HgZnSiSe4 (I-4)

The starting structure is that of ZnAl2Se4 (I-4), with Al replaced by equal parts of Hg and Si in one ordered arrangement.

The geometry is from PBE (our DFT code, 420 eV cutoff) under symmetry constraints. Single-point runs followed with the hybrid HSE06 (VASP) and MS2 (VASP). Values from the machine-learned potential PET-OMAD-S follow a separate relaxation.

Computing times, on virtual CPUs of a shared Intel Xeon (Granite Rapids) server
Method | k-points | One run
PBE (our DFT code) | 6×6×6 | 94 s on 1 CPU
MS2 (VASP) | 6×6×6 | not given
HSE06 (VASP) | 3×3×3 | not given
PET-OMAD-S | n/a | under 1 s on 1 CPU
One run is the wall time to compute the 7-atom cell from scratch, at fixed geometry with those k-points, plus any analysis of its bands, orbitals and charges, which differs between methods.

The HSE06 k-mesh misses a band edge, which was reached by a step of 0.23 eV along the PBE bands. Spin-orbit coupling is left out of the properties listed below, though the crystal holds Hg.

Property | Method and value
Band gap (eV) | PBE gives 1.17, HSE06 gives 2.13, MS2 gives 1.51
Formation energy (eV/atom) | PBE gives −0.444, PET-OMAD-S gives −0.428
Volume per atom (Å³) | PBE gives 26.92, PET-OMAD-S gives 25.20
Bulk modulus (GPa) | PBE gives 31, PET-OMAD-S gives 35
Harmonic-mean electron mass (m_e) | PBE gives 0.150, MS2 gives 0.171
Harmonic-mean hole mass (m_e) | PBE gives 0.79, MS2 gives 0.81
Shear modulus (GPa) | PBE gives 17, PET-OMAD-S gives 18
Highest TO phonon at Γ (cm⁻¹) | PBE gives 401, PET-OMAD-S gives 416

In PBE the gap is indirect; the valence edge is mainly Se p.

At 0 K, PBE finds no imaginary vibration at the zone centre.

The crystal is tetragonal, I-4 (No. 82), with a = 6.000 Å, c = 10.466 Å. Its sites are Si 2c (0, 1/2, 1/4); Zn 2a (0, 0, 0); Se 8g (0.222, 0.248, 0.1431); Hg 2b (0, 0, 1/2). Zn has 4 Se at 2.50 Å; Si has 4 Se at 2.31 Å; Hg has 4 Se at 2.70 Å.